Relaxed structures: BaWO4

In BaWO4, one W atom in 4 was replaced by V, Nb or Mo. All runs used one cell of 24 atoms, in which the atoms and the lattice relaxed.

V substituting for W in BaWO4 (C2/c), 1 in 4, spin-polarized, relaxed in r2SCAN (VASP):
24
Lattice="-2.805 -2.8083 6.3811 2.805 2.8083 6.3811 -5.6087 5.6154 0" pbc="T T T"
O -1.344 0.68 0.971
O -4.3 4.946 1.021
V 0 2.808 3.194
Ba -2.804 5.616 3.214
O -0.675 1.536 4.136
O -4.925 4.123 4.197
O -2.145 -1.525 5.349
O -3.465 1.524 5.349
O -2.114 4.18 5.419
O -3.494 7.052 5.419
Ba -5.573 0.006 6.382
Ba -0.037 -0.006 6.382
W -2.787 2.83 6.38
W -2.821 8.402 6.38
O -1.46 2.128 7.353
O -4.113 3.477 7.402
O -1.534 -0.675 8.632
O -4.075 0.674 8.632
O -1.489 4.93 8.562
O -4.119 6.301 8.562
Ba 0 2.808 9.548
W -2.804 5.616 9.569
O -2.129 1.272 10.517
O -3.488 4.301 10.578

V substituting for W in BaWO4 (C2/c), 1 in 4, spin-polarized, relaxed in PBEsol (VASP) (doubtful: it relaxed to a cell whose proportions differ from the given one's by over 8%):
24
Lattice="-2.7837 -2.7874 6.3086 2.7837 2.7874 6.3086 -5.5679 5.5753 0" pbc="T T T"
O -1.34 0.682 0.971
O -4.264 4.878 1.021
W -5.568 2.788 3.154
V 0 2.788 3.154
Ba -2.784 5.575 3.17
O -0.698 1.532 4.102
O -4.87 4.098 4.164
O -2.104 -1.511 5.282
O -3.463 1.511 5.282
O -2.083 4.157 5.344
O -3.485 6.993 5.344
Ba -5.524 -0.006 6.309
Ba -0.044 0.006 6.309
W -2.77 2.815 6.308
W -2.798 8.335 6.308
O -1.444 2.105 7.28
O -4.088 3.485 7.33
O -1.53 -0.697 8.513
O -4.038 0.697 8.513
O -1.473 4.875 8.456
O -4.095 6.276 8.456
Ba 0 2.788 9.448
O -2.086 1.256 10.41
O -3.482 4.265 10.472

Nb substituting for W in BaWO4 (C2/c), 1 in 4, spin-polarized, relaxed in r2SCAN (VASP):
24
Lattice="-2.8348 -2.8452 6.3049 2.8348 2.8452 6.3049 -5.6533 5.6742 0" pbc="T T T"
O -1.293 0.759 1.013
O -4.371 4.955 0.99
Nb 0.004 2.841 3.168
Ba -2.823 5.678 3.156
O -4.928 4.13 4.147
O -0.772 1.482 4.18
O -2.119 -1.548 5.288
O -3.543 1.54 5.288
O -2.061 4.121 5.306
O -3.584 7.235 5.306
Ba -5.644 0.016 6.311
W -2.807 2.825 6.301
W 2.815 2.857 6.301
Ba -5.671 5.65 6.311
O -1.533 2.078 7.318
O -4.109 3.556 7.295
O -1.529 4.949 8.443
O -4.116 6.407 8.443
O -1.486 -0.779 8.46
O -4.175 0.77 8.46
Ba 0.004 2.841 9.447
W -2.823 5.678 9.449
O -2.054 1.355 10.485
O -3.552 4.381 10.452

Nb substituting for W in BaWO4 (C2/c), 1 in 4, spin-polarized, relaxed in PBEsol (VASP) (doubtful: it relaxed to a cell whose proportions differ from the given one's by over 8%):
24
Lattice="-2.8147 -2.8206 6.2246 2.8147 2.8206 6.2246 -5.6165 5.6283 0" pbc="T T T"
O -1.286 0.769 1.016
O -4.342 4.881 0.993
Ba -2.811 -0.003 3.118
Nb 0.003 2.817 3.121
O -0.8 1.491 4.146
O -4.875 4.102 4.108
O -2.066 -1.531 5.215
O -3.557 1.524 5.215
O -2.041 4.09 5.225
O -3.569 7.173 5.225
W -2.827 -2.807 6.223
Ba -5.606 0.001 6.225
Ba -0.017 -0.008 6.225
W -2.796 2.801 6.223
O -1.522 2.045 7.24
O -4.082 3.562 7.218
O -1.488 -0.806 8.321
O -4.135 0.799 8.321
O -1.516 4.886 8.326
O -4.095 6.377 8.326
Ba -5.62 2.811 9.33
W -2.805 5.632 9.329
O -3.55 4.341 10.332
O -2.008 1.323 10.371

Mo substituting for W in BaWO4 (C2/c), 1 in 4, relaxed in r2SCAN (VASP):
24
Lattice="-2.8227 -2.8227 6.3403 2.8227 2.8227 6.3403 -5.6449 5.645 0" pbc="T T T"
Ba -2.819 2.82 0
O -1.309 0.708 0.997
O -4.339 4.933 1.006
W -5.645 2.822 3.171
Mo 0 2.823 3.169
Ba -2.822 5.645 3.173
O -0.707 1.53 4.162
O -4.933 4.128 4.174
O -2.112 -1.521 5.336
O -3.533 1.52 5.336
O -2.113 4.136 5.343
O -3.532 7.154 5.343
Ba -0.004 0.003 6.34
W -2.822 2.826 6.34
W -2.822 8.464 6.34
O -1.513 2.114 7.337
O -4.128 3.535 7.346
O -1.53 -0.707 8.516
O -4.115 0.707 8.516
O -1.517 4.933 8.509
O -4.128 6.357 8.509
Ba 0 2.823 9.508
O -2.116 1.293 10.502
O -3.534 4.339 10.514

Mo substituting for W in BaWO4 (C2/c), 1 in 4, relaxed in PBEsol (VASP) (doubtful: it relaxed to a cell whose proportions differ from the given one's by over 8%):
24
Lattice="-2.802 -2.8021 6.2752 2.802 2.8021 6.2752 -5.6039 5.6042 0" pbc="T T T"
Ba -2.797 2.799 0
O -1.306 0.72 0.996
O -4.303 4.877 1.007
W -5.604 2.802 3.139
Ba -2.802 5.604 3.14
O -0.72 1.517 4.129
O -4.879 4.103 4.142
O -2.078 -1.506 5.271
O -3.526 1.506 5.271
O -2.08 4.113 5.277
O -3.524 7.096 5.277
Ba -0.005 0.004 6.275
W -2.802 2.807 6.275
W -2.802 8.401 6.275
O -1.496 2.082 7.271
O -4.103 3.529 7.282
O -1.517 -0.72 8.419
O -4.087 0.72 8.419
O -1.501 4.879 8.411
O -4.103 6.33 8.411
Mo -2.802 0 9.411
Ba 0 2.802 9.41
O -2.082 1.286 10.404
O -3.527 4.303 10.417
